Relaxed structures: LaCl3

One point defect at a time was put into LaCl3: Cl vacancy; La vacancy; H interstitial. The perfect cell has 24 atoms. Its lattice was held, and the atoms relaxed.

A neutral Cl vacancy in LaCl3 (P63/m), 24-atom cell, spin-polarized, relaxed in PBE (VASP):
23
Lattice="-7.5963 0 -4.3734 3.7981 6.5786 -4.3734 3.7981 -6.5786 -4.3734" pbc="T T T"
Cl -0.865 2.612 -9.863
Cl -1.827 -2.011 -9.83
Cl 2.633 -0.582 -9.817
Cl 1.846 2.14 -7.792
La -3.88 -2.154 -7.666
Cl 0.834 -2.582 -7.588
La 3.813 -2.215 -7.646
Cl -2.628 0.527 -7.601
Cl 4.993 0.548 -7.624
Cl -3.007 3.989 -7.636
La -0.08 4.367 -7.646
Cl -1.945 -4.431 -7.513
La 0.126 -4.502 -5.479
Cl 3.033 -4.053 -5.46
Cl 2.626 -0.53 -5.518
La 3.788 2.207 -5.489
Cl 1.969 4.561 -5.463
Cl -4.975 -0.556 -5.437
La -3.819 2.189 -5.438
Cl -0.843 2.556 -5.45
Cl 0.78 -2.535 -3.377
Cl -2.587 0.474 -3.356
Cl 1.825 1.983 -3.285

A neutral H interstitial in LaCl3 (P63/m), 24-atom cell, spin-polarized, relaxed in PBE (VASP):
25
Lattice="-7.5963 0 -4.3734 3.7981 6.5786 -4.3734 3.7981 -6.5786 -4.3734" pbc="T T T"
Cl -1.75 -2.035 -9.873
Cl -0.845 2.531 -9.942
Cl 2.638 -0.682 -9.846
Cl -1.987 -4.689 -7.705
Cl -2.962 3.94 -7.695
La -0.042 4.295 -7.706
Cl 0.813 -2.642 -7.629
La 3.746 -2.267 -7.568
La -3.591 -2.214 -7.643
Cl -2.499 0.512 -7.632
Cl 4.922 0.498 -7.646
Cl 1.815 1.93 -7.638
Cl 2.124 4.577 -5.563
La -0.071 -4.553 -5.518
Cl -4.904 -0.614 -5.522
La -3.75 2.147 -5.48
Cl -1.745 -2.089 -5.438
Cl 2.614 -0.641 -5.372
La 3.801 1.99 -5.381
Cl -0.776 2.533 -5.445
Cl 2.856 -4.005 -5.324
Cl -2.615 0.481 -3.294
Cl 0.698 -2.408 -3.235
Cl 1.786 1.958 -3.248
H -0.344 -1.96 -2.408
